Relaxed structures: MoRu3

In MoRu3, every Mo atom was replaced by V or Nb. Each began in the structure of MoRu3, and the atoms and the lattice relaxed within its symmetry.

MoRu3 (Pmm2), relaxed in OFR2 (VASP):
{"group": "Pmm2", "cell": {"a": 2.737, "b": 4.322, "c": 4.696}, "sites": [["Mo", "1a", 0, 0, 0.9995], ["Ru", "1b", 0, 0.5, 0.3369], ["Ru", "1c", 0.5, 0, 0.4901], ["Ru", "1d", 0.5, 0.5, 0.8318]]}

VRu3 (Pmm2), relaxed in PBEsol (our DFT code):
{"group": "Pmm2", "cell": {"a": 2.725, "b": 4.238, "c": 4.589}, "sites": [["Ru", "1b", 0, 0.5, 0.3359], ["Ru", "1c", 0.5, 0, 0.4899], ["Ru", "1d", 0.5, 0.5, 0.8471], ["V", "1a", 0, 0, 0.9854]]}

VRu3 (Pmm2), relaxed in OFR2 (VASP):
{"group": "Pmm2", "cell": {"a": 2.74, "b": 4.239, "c": 4.593}, "sites": [["Ru", "1b", 0, 0.5, 0.3372], ["Ru", "1c", 0.5, 0, 0.4891], ["Ru", "1d", 0.5, 0.5, 0.8497], ["V", "1a", 0, 0, 0.9823]]}

NbRu3 (Pmm2), relaxed in r2SCAN (our DFT code):
{"group": "Pmm2", "cell": {"a": 2.834, "b": 4.368, "c": 4.695}, "sites": [["Nb", "1a", 0, 0, 0.9855], ["Ru", "1b", 0, 0.5, 0.3494], ["Ru", "1c", 0.5, 0, 0.4818], ["Ru", "1d", 0.5, 0.5, 0.8416]]}

NbRu3 (Pmm2), relaxed in PBEsol (our DFT code):
{"group": "Pmm2", "cell": {"a": 2.802, "b": 4.357, "c": 4.686}, "sites": [["Nb", "1a", 0, 0, 0.9883], ["Ru", "1b", 0, 0.5, 0.3473], ["Ru", "1c", 0.5, 0, 0.484], ["Ru", "1d", 0.5, 0.5, 0.8387]]}

NbRu3 (Pmm2), relaxed in OFR2 (VASP):
{"group": "Pmm2", "cell": {"a": 2.815, "b": 4.36, "c": 4.689}, "sites": [["Nb", "1a", 0, 0, 0.9873], ["Ru", "1b", 0, 0.5, 0.3483], ["Ru", "1c", 0.5, 0, 0.4831], ["Ru", "1d", 0.5, 0.5, 0.8397]]}

NbRu3 (Pmm2), held on the lattice of MoRu3, relaxed in r2SCAN (our DFT code):
{"group": "Pmm2", "cell": {"a": 2.746, "b": 4.33, "c": 4.707}, "sites": [["Nb", "1a", 0, 0, 0.9912], ["Ru", "1b", 0, 0.5, 0.3461], ["Ru", "1c", 0.5, 0, 0.4862], ["Ru", "1d", 0.5, 0.5, 0.8348]]}

NbRu3 (Pmm2), held on the lattice of MoRu3, relaxed in PBEsol (our DFT code):
{"group": "Pmm2", "cell": {"a": 2.73, "b": 4.313, "c": 4.686}, "sites": [["Nb", "1a", 0, 0, 0.9924], ["Ru", "1b", 0, 0.5, 0.3442], ["Ru", "1c", 0.5, 0, 0.4879], ["Ru", "1d", 0.5, 0.5, 0.8338]]}

NbRu3 (Pmm2), held on the lattice of MoRu3, relaxed in OFR2 (VASP):
{"group": "Pmm2", "cell": {"a": 2.737, "b": 4.322, "c": 4.696}, "sites": [["Nb", "1a", 0, 0, 0.992], ["Ru", "1b", 0, 0.5, 0.345], ["Ru", "1c", 0.5, 0, 0.4873], ["Ru", "1d", 0.5, 0.5, 0.834]]}
